Relaxed structures: Al8P3As5

Biaxial strain was applied to Al8P3As5 in the (0001) plane. Positive strain is tensile. Indices refer to the conventional cell of the ordered crystal (R3m). On the cubic axes of the simpler crystal in which P and As aren't told apart, (0001) is of the type {111}. The atoms and the rest of the lattice relaxed, so that the only stress is the imposed one.

Al8P3As5 (R3m), -1% biaxial strain in the (0001) plane, relaxed in PBEsol (VASP):
{"group": "R3m", "cell": {"a": 3.921, "c": 78.049}, "sites": [["Al", "3a", 0, 0, 0.0943], ["Al", "3a", 0, 0, 0.2172], ["Al", "3a", 0, 0, 0.3449], ["Al", "3a", 0, 0, 0.4678], ["Al", "3a", 0, 0, 0.5931], ["Al", "3a", 0, 0, 0.7208], ["Al", "3a", 0, 0, 0.8437], ["Al", "3a", 0, 0, 0.969], ["As", "3a", 0, 0, 0.0004], ["As", "3a", 0, 0, 0.2486], ["As", "3a", 0, 0, 0.3763], ["As", "3a", 0, 0, 0.4992], ["As", "3a", 0, 0, 0.6245], ["P", "3a", 0, 0, 0.1247], ["P", "3a", 0, 0, 0.7512], ["P", "3a", 0, 0, 0.8741]]}

Al8P3As5 (R3m), +1% biaxial strain in the (0001) plane, relaxed in PBEsol (VASP):
{"group": "R3m", "cell": {"a": 4.0, "c": 77.199}, "sites": [["Al", "3a", 0, 0, 0.0312], ["Al", "3a", 0, 0, 0.1565], ["Al", "3a", 0, 0, 0.2794], ["Al", "3a", 0, 0, 0.4071], ["Al", "3a", 0, 0, 0.5324], ["Al", "3a", 0, 0, 0.6553], ["Al", "3a", 0, 0, 0.783], ["Al", "3a", 0, 0, 0.9059], ["As", "3a", 0, 0, 0.3753], ["As", "3a", 0, 0, 0.5006], ["As", "3a", 0, 0, 0.6235], ["As", "3a", 0, 0, 0.7512], ["As", "3a", 0, 0, 0.9993], ["P", "3a", 0, 0, 0.1257], ["P", "3a", 0, 0, 0.2486], ["P", "3a", 0, 0, 0.8751]]}

Al8P3As5 (R3m), +2% biaxial strain in the (0001) plane, relaxed in PBEsol (VASP):
{"group": "R3m", "cell": {"a": 4.04, "c": 76.797}, "sites": [["Al", "3a", 0, 0, 0.0313], ["Al", "3a", 0, 0, 0.1566], ["Al", "3a", 0, 0, 0.2795], ["Al", "3a", 0, 0, 0.4072], ["Al", "3a", 0, 0, 0.5325], ["Al", "3a", 0, 0, 0.6554], ["Al", "3a", 0, 0, 0.7831], ["Al", "3a", 0, 0, 0.906], ["As", "3a", 0, 0, 0.3752], ["As", "3a", 0, 0, 0.5005], ["As", "3a", 0, 0, 0.6234], ["As", "3a", 0, 0, 0.7511], ["As", "3a", 0, 0, 0.9993], ["P", "3a", 0, 0, 0.1257], ["P", "3a", 0, 0, 0.2486], ["P", "3a", 0, 0, 0.8751]]}

Al8P3As5 (R3m), +2% biaxial strain in the (0001) plane, other dimensions held, relaxed in PBEsol (VASP):
{"group": "R3m", "cell": {"a": 4.04, "c": 77.616}, "sites": [["Al", "3a", 0, 0, 0.0312], ["Al", "3a", 0, 0, 0.1565], ["Al", "3a", 0, 0, 0.2794], ["Al", "3a", 0, 0, 0.4071], ["Al", "3a", 0, 0, 0.5324], ["Al", "3a", 0, 0, 0.6553], ["Al", "3a", 0, 0, 0.783], ["Al", "3a", 0, 0, 0.9059], ["As", "3a", 0, 0, 0.3752], ["As", "3a", 0, 0, 0.5005], ["As", "3a", 0, 0, 0.6234], ["As", "3a", 0, 0, 0.7511], ["As", "3a", 0, 0, 0.9993], ["P", "3a", 0, 0, 0.1257], ["P", "3a", 0, 0, 0.2486], ["P", "3a", 0, 0, 0.8751]]}
